V2RhB2 (Pnnm)

The starting structure is that of Cr2IrB2 (Pnnm), with Cr replaced by V, and Ir replaced by Rh.

Method
VASP relaxed the atoms and the lattice in PBE, with PBE PAW potentials (B, V_pv, Rh_pv), a 520 eV cutoff, Gaussian smearing of 0.1 eV and 4×3×9 k-points along the computed cell's own vectors. The spins are collinear and spin–orbit coupling is left out, so no moment has an orbital part. An atom's moment is the part within a sphere round it, so the atoms' moments needn't add up to the cell's.

Computing times, on virtual CPUs of a shared Intel Xeon server
Method | k-points | Work | Runs | Total CPU time
PBE (VASP) | 4×3×9 | 1 cell of 20 atoms, relaxed | 4 | 3.7 h
A total includes any relaxation, mostly from another method's geometry, and further runs for band edges, spin states, other properties or references, whose cells and meshes can differ.

The PBE formation energy is against the pure elements, each relaxed by the same method, and has no fitted corrections. In a test on known compounds, such values lay typically 0.05 eV per atom from measured enthalpies, and over 0.18 in one case of ten. It doesn't show whether the crystal is stable against other compounds.

Structure
The crystal is orthorhombic, Pnnm (No. 58), with a = 7.166 Å, b = 9.273 Å, c = 3.065 Å. These and the sites are of the conventional cell, and the computed one has 20 atoms.

Element | Site | Position | Spin moment in PBE (μB)
B | 4g | 0.6131, 0.0398, 0 | 0.00
B | 4g | 0.6234, 0.2310, 0 | 0.00
V | 4g | 0.3140, 0.3686, 0 | 0.00
V | 4g | 0.0752, 0.6398, 0 | 0.00
Rh | 4g | 0.1270, 0.1048, 0 | 0.00

Results
Net spin moment of the 20-atom cell: PBE gives 0.00 μB
Formation energy: PBE gives −0.661 eV/atom
Volume: PBE gives 10.18 Å³ per atom

In PBE the state given has no atom with a moment of 0.1 μB or more, and no gap or one of under 0.1 eV. Its spins started with sizes of 2.5 μB on V. The crystal was first relaxed from a start with parallel spins, and two other patterns of signs were then tried at that geometry. Both ended with much the same moments as the first. An order that wasn't tried may lie lower. The relaxation kept the symmetry of the atoms and their starting spins. Any distortions of under 0.02 Å were then averaged out.